Crystal record: Sc3Co2Si3 (Cmcm)

The starting structure is Materials Project mp-9901.

Method
VASP relaxed the atoms and the lattice in PBE, with PBE PAW potentials (Si, Sc_sv, Co), a 520 eV cutoff, Gaussian smearing of 0.1 eV and 7×7×2 k-points along the computed cell's own vectors. The spins are collinear and spin–orbit coupling is left out, so no moment has an orbital part. An atom's moment is the part within a sphere round it, so the atoms' moments needn't add up to the cell's.

Computing times, on virtual CPUs of a shared server
Method | k-points | Work | Runs | Total CPU time
PBE (VASP) | 7×7×2 | 1 cell of 16 atoms, relaxed | 4 | 2.3 h
A total includes any relaxation, mostly from another method's geometry, and further runs for band edges, spin states, other properties or references, whose cells and meshes can differ.

The PBE formation energy is against the pure elements, each relaxed by the same method, and has no fitted corrections. In a test on known compounds, such values lay typically 0.05 eV per atom from measured enthalpies, and over 0.18 in one case of ten. It doesn't show whether the crystal is stable against other compounds.

Results
Property | Method and value
Net spin moment of the 16-atom cell | PBE gives 0.00 μB
Formation energy | PBE gives −0.833 eV/atom
Volume | PBE gives 15.65 Å³ per atom

In PBE the state given has no atom with a moment of 0.1 μB or more, and no gap or one of under 0.1 eV. Its spins started with sizes of 2.5 μB on Co. The crystal was first relaxed from a start with parallel spins, and two other patterns of signs were then tried at that geometry. Both ended with much the same moments as the first. An order that wasn't tried may lie lower. The relaxation kept the symmetry of the atoms and their starting spins. Any distortions of under 0.02 Å were then averaged out.

Structure
The crystal is orthorhombic, Cmcm (No. 63), with a = 3.929 Å, b = 9.939 Å, c = 12.828 Å. These and the sites are of the conventional cell, and the computed one has 16 atoms.

Element | Site | Position | Spin moment in PBE (μB)
Si | 4c | 0, 0.1640, 3/4 | 0.00
Si | 8f | 0, 0.1136, 0.0409 | 0.00
Sc | 4c | 0, 0.1424, 1/4 | 0.00
Sc | 8f | 0, 0.4205, 0.1132 | 0.00
Co | 8f | 0, 0.7155, 0.0828 | 0.00